Relaxed structures: Zr2TiSi2

Films of Zr2TiSi2 with (100) faces were cut to different thicknesses. Each has the bulk's composition, and bare surfaces. Indices refer to the conventional cell of the ordered crystal (P4/mbm). The in-plane lattice was held at the bulk's, and all atoms relaxed.

The (100) surface of Zr2TiSi2 (P4/mbm), 3.4 Å film, relaxed in r2SCAN:
5
Lattice="6.8652 0 0 0 3.752 0 0 0 15.3735" pbc="T T F"
Zr 4.673 0 6.687
Si 2.647 1.876 6.764
Ti 0 1.876 7.687
Si 4.218 1.876 8.61
Zr 2.192 0 8.686

The (100) surface of Zr2TiSi2 (P4/mbm), 3.4 Å film, relaxed in PBEsol:
5
Lattice="6.8172 0 0 0 3.711 0 0 0 15.3735" pbc="T T F"
Zr 4.667 0 6.705
Si 2.63 1.855 6.755
Ti 0 1.855 7.687
Si 4.187 1.855 8.618
Zr 2.15 0 8.669

The (100) surface of Zr2TiSi2 (P4/mbm), 6.8 Å film, relaxed in r2SCAN:
10
Lattice="6.8652 0 0 0 3.752 0 0 0 18.7821" pbc="T T F"
Zr 4.617 0 6.585
Si 2.616 1.876 6.792
Ti 6.845 1.876 7.731
Si 4.287 1.876 8.521
Zr 2.231 0 8.868
Zr 5.663 0 9.914
Si 0.855 1.876 10.261
Ti 3.412 1.876 11.051
Si 6.048 1.876 11.99
Zr 1.185 0 12.197

The (100) surface of Zr2TiSi2 (P4/mbm), 6.8 Å film, relaxed in PBEsol:
10
Lattice="6.8172 0 0 0 3.711 0 0 0 18.7821" pbc="T T F"
Zr 4.609 0 6.608
Si 2.593 1.855 6.79
Ti 6.793 1.855 7.755
Si 4.254 1.855 8.527
Zr 2.202 0 8.86
Zr 5.611 0 9.922
Si 0.845 1.855 10.255
Ti 3.385 1.855 11.027
Si 6.002 1.855 11.992
Zr 1.2 0 12.174

The (100) surface of Zr2TiSi2 (P4/mbm), 10.2 Å film, relaxed in r2SCAN:
15
Lattice="6.8652 0 0 0 3.752 0 0 0 22.1906" pbc="T T F"
Zr 4.649 0 6.585
Si 2.656 1.876 6.774
Ti 6.864 1.876 7.727
Si 4.298 1.876 8.527
Zr 2.215 0 8.807
Zr 5.682 0 9.881
Si 0.872 1.876 10.241
Ti 3.433 1.876 11.095
Si 5.993 1.876 11.949
Zr 1.183 0 12.31
Zr 4.65 0 13.383
Si 2.567 1.876 13.664
Ti 0.001 1.876 14.463
Si 4.209 1.876 15.416
Zr 2.216 0 15.606

The (100) surface of Zr2TiSi2 (P4/mbm), 10.2 Å film, relaxed in PBEsol:
15
Lattice="6.8172 0 0 0 3.711 0 0 0 22.1906" pbc="T T F"
Zr 4.638 0 6.617
Si 2.633 1.855 6.782
Ti 0 1.855 7.756
Si 4.266 1.855 8.544
Zr 2.195 0 8.814
Zr 5.638 0 9.892
Si 0.87 1.855 10.245
Ti 3.409 1.855 11.095
Si 5.947 1.855 11.946
Zr 1.179 0 12.298
Zr 4.622 0 13.377
Si 2.551 1.855 13.647
Ti 0 1.855 14.435
Si 4.184 1.855 15.409
Zr 2.179 0 15.574

The (100) surface of Zr2TiSi2 (P4/mbm), 13.6 Å film, relaxed in r2SCAN:
20
Lattice="6.8652 0 0 0 3.752 0 0 0 25.5991" pbc="T T F"
Zr 4.641 0 6.575
Si 2.65 1.876 6.755
Ti 6.845 1.876 7.719
Si 4.286 1.876 8.515
Zr 2.198 0 8.783
Zr 5.671 0 9.865
Si 0.864 1.876 10.23
Ti 3.419 1.876 11.09
Si 5.996 1.876 11.944
Zr 1.189 0 12.278
Zr 4.622 0 13.321
Si 2.563 1.876 13.655
Ti 6.851 1.876 14.509
Si 4.296 1.876 15.369
Zr 2.239 0 15.734
Zr 5.631 0 16.816
Si 0.853 1.876 17.084
Ti 3.412 1.876 17.88
Si 6.082 1.876 18.844
Zr 1.209 0 19.024

The (100) surface of Zr2TiSi2 (P4/mbm), 13.6 Å film, relaxed in PBEsol:
20
Lattice="6.8172 0 0 0 3.711 0 0 0 25.5991" pbc="T T F"
Zr 4.628 0 6.619
Si 2.624 1.855 6.777
Ti 6.798 1.855 7.759
Si 4.253 1.855 8.544
Zr 2.18 0 8.806
Zr 5.628 0 9.887
Si 0.861 1.855 10.245
Ti 3.393 1.855 11.1
Si 5.949 1.855 11.951
Zr 1.18 0 12.281
Zr 4.589 0 13.318
Si 2.541 1.855 13.648
Ti 6.801 1.855 14.499
Si 4.269 1.855 15.354
Zr 2.219 0 15.712
Zr 5.589 0 16.793
Si 0.845 1.855 17.055
Ti 3.39 1.855 17.84
Si 6.033 1.855 18.822
Zr 1.219 0 18.98
